Zr2Ni2GaSb (I-42d)

The starting structure is a calculated one from the Open Quantum Materials Database.

How was it computed?
We optimised the atoms and lattice with plane-wave r2SCAN in our DFT code, keeping the symmetry. We then ran the hybrid HSE06 (our DFT code) and PBEsol+U (VASP; U = 5.3 eV on Ni d) on the result. For comparison we relaxed it with PBEsol (our DFT code).

Computing times, on virtual CPUs of a shared AMD EPYC server
Method | k-points | One run
r2SCAN (our DFT code) | 5×5×5 | 98 s on 1 CPU
r2SCAN (VASP) | 5×5×5 | not given
PBEsol (our DFT code) | 5×5×5 | 59 s on 1 CPU
PBEsol+U (VASP) | 5×5×5 | not given
r2SCAN+rVV10 (our DFT code) | 5×5×5 | 57 s on 1 CPU
HSE06 (our DFT code) | 3×3×3 | 84 s on 2 CPUs
One run is the wall time to compute the 12-atom cell from scratch, at fixed geometry with those k-points, plus any analysis of its bands, orbitals and charges, which differs between methods. Semilocal runs correct the energies, forces and stresses of HSE06 (our DFT code) for a coarse k-mesh, and a single run's time leaves them out.

The properties listed below are for a state with no moment on Ni. Spin-orbit coupling is left out of the properties listed below, though the crystal holds Sb. The HSE06 k-mesh is coarse, which can put its gap about 0.1 eV off.

Where are the atoms?
The crystal is tetragonal, I-42d (No. 122), with a = 6.004 Å, c = 11.986 Å. Its sites are Ni 8d (1/4, 0.250, 0.3750); Ga 4a (0, 0, 0); Zr 8c (0, 0, 0.2427); Sb 4b (0, 0, 1/2).

What does the calculation predict?
Property | Method and value
Band gap (eV) | r2SCAN gives 0.71, HSE06 gives 0.71, PBEsol gives 0.60, PBEsol+U gives 0.26
Formation energy (eV/atom) | r2SCAN gives −0.797, PBEsol gives −0.757
Volume per atom (Å³) | r2SCAN gives 18.00, PBEsol gives 17.63
Bulk modulus (GPa) | PBEsol gives 139
Harmonic-mean electron mass (m_e) | HSE06 gives 0.450
Harmonic-mean hole mass (m_e) | r2SCAN gives 0.79, HSE06 gives 0.60
Shear modulus (GPa) | PBEsol gives 80
Debye temperature from elasticity (K) | PBEsol gives 410
Highest TO phonon at Γ (cm⁻¹) | PBEsol gives 258

In r2SCAN the gap is direct; the valence edge is mainly Zr d; the conduction edge is mainly Ni d and Zr d.

What is known of its stability?
At 0 K, PBEsol finds no imaginary vibration at the zone centre.